Relaxed structures: Cd3Zn2S4Se

One point defect at a time was put into Cd3Zn2S4Se: S vacancy (site 2 of 4); S vacancy (site 3 of 4); Zn vacancy (next to 3 S and 1 Se). The perfect cell has 30 atoms. Its lattice was held, and the atoms relaxed.

Cd3Zn2S4Se (Cm), relaxed in PBE (Quantum ESPRESSO):
{"group": "Cm", "cell": {"a": 7.065, "b": 4.079, "c": 17.058, "beta": 97.94}, "sites": [["Cd", "2a", 0.0017, 0, 0.005], ["Cd", "2a", 0.0993, 0.5, 0.798], ["Cd", "2a", 0.4041, 0, 0.2128], ["S", "2a", 0.0519, 0, 0.1561], ["S", "2a", 0.1495, 0.5, 0.9485], ["S", "2a", 0.3482, 0.5, 0.5446], ["S", "2a", 0.4549, 0, 0.3643], ["Se", "2a", 0.2436, 0, 0.7309], ["Zn", "2a", 0.1949, 0, 0.5846], ["Zn", "2a", 0.3018, 0.5, 0.4051]]}

A neutral S vacancy (site 2 of 4) in Cd3Zn2S4Se (Cm), 30-atom cell, relaxed in PBE (Quantum ESPRESSO):
29
Lattice="6.1183 -3.5324 0 6.1183 3.5324 0 -2.0394 1.1775 16.8948" pbc="T T T"
Cd 4.179 -0.019 0.097
Cd 6.185 3.455 0.097
Cd 8.318 -0.093 0.265
S 4.25 0.024 2.639
S 6.183 3.373 2.639
S 8.507 -0.202 2.839
Cd 2.213 -1.259 3.39
Cd 6.276 -1.287 3.39
Cd 4.454 2.139 4.28
S 6.059 -1.167 6.038
S 2.001 -1.131 6.038
Zn 5.791 1.367 6.485
Zn 4.025 -1.713 6.959
Zn 1.456 0.903 6.959
S 5.962 1.268 8.99
S 3.976 -2.293 9.18
S 1.935 1.235 9.18
Zn 7.969 0.109 9.792
Zn 4.021 0.091 9.885
Zn 6.01 3.537 9.885
Se -0.03 0.019 12.339
Se 4.047 0.016 12.339
Se 8.14 0.01 12.277
Cd 6.116 -1.14 13.494
Cd 8.124 2.339 13.494
Cd 4.062 2.365 13.513
S 6.19 -1.216 16.033
S 4.232 2.267 16.048
S 8.227 2.312 16.033

A neutral S vacancy (site 3 of 4) in Cd3Zn2S4Se (Cm), 30-atom cell, relaxed in PBE (Quantum ESPRESSO):
29
Lattice="6.1183 -3.5324 0 6.1183 3.5324 0 -2.0394 1.1775 16.8948" pbc="T T T"
Cd 4.103 0.027 0.088
Cd 8.138 0.011 0.095
Cd 6.107 3.498 0.088
S 8.295 -0.079 2.644
S 4.175 -0.031 2.634
S 6.193 3.465 2.634
Cd 6.222 -1.224 3.573
Cd 8.25 2.289 3.573
Cd 4.213 2.278 3.742
S 2.241 -1.271 6.125
S 6.3 -1.305 6.125
S 4.309 2.222 6.314
Zn 4.268 -2.434 6.779
Zn 2.203 1.053 6.779
Zn 6.533 0.938 7.227
S 4.047 -2.315 9.158
S 1.989 1.185 9.158
Zn 7.668 0.283 9.391
Zn 3.451 -0.308 10.093
Zn -0.047 0.698 10.093
Se 7.945 0.123 12.071
Se 3.997 0.063 12.402
Se 6.023 3.571 12.402
Cd 3.802 2.515 13.357
Cd 6.113 -1.101 13.508
Cd 8.089 2.321 13.508
S 4.069 2.36 15.922
S 6.111 -1.172 16.031
S 8.15 2.358 16.031

A neutral Zn vacancy (next to 3 S and 1 Se) in Cd3Zn2S4Se (Cm), 30-atom cell, relaxed in PBE (Quantum ESPRESSO):
29
Lattice="6.1183 -3.5324 0 6.1183 3.5324 0 -2.0394 1.1775 16.8948" pbc="T T T"
Cd -0.007 0.004 0.075
Cd 4.086 0.004 0.091
Cd 8.158 -0.008 0.091
S -0.005 0.003 2.626
S 4.081 0.003 2.643
S 8.156 -0.003 2.643
Cd 2.032 -1.173 3.627
Cd 6.117 -1.183 3.638
Cd 4.083 2.359 3.638
S 2.025 -1.169 6.181
S 6.117 -1.192 6.188
S 4.091 2.363 6.188
Zn 4.086 -2.359 6.936
Zn 2.027 1.169 6.938
Zn 6.119 1.192 6.938
S 3.944 -2.277 9.246
S 6.121 1.023 9.249
S 2.175 1.253 9.249
Zn 4.081 -0.001 9.813
Zn 8.16 -0.002 9.813
Se -0.002 0.001 12.017
Se 4.081 -0.003 12.371
Se 8.162 0 12.371
Cd 6.123 -1.318 13.442
Cd 1.914 -1.105 13.44
Cd 4.203 2.421 13.442
S 2.025 -1.169 15.993
S 6.121 -1.19 15.994
S 4.091 2.359 15.994
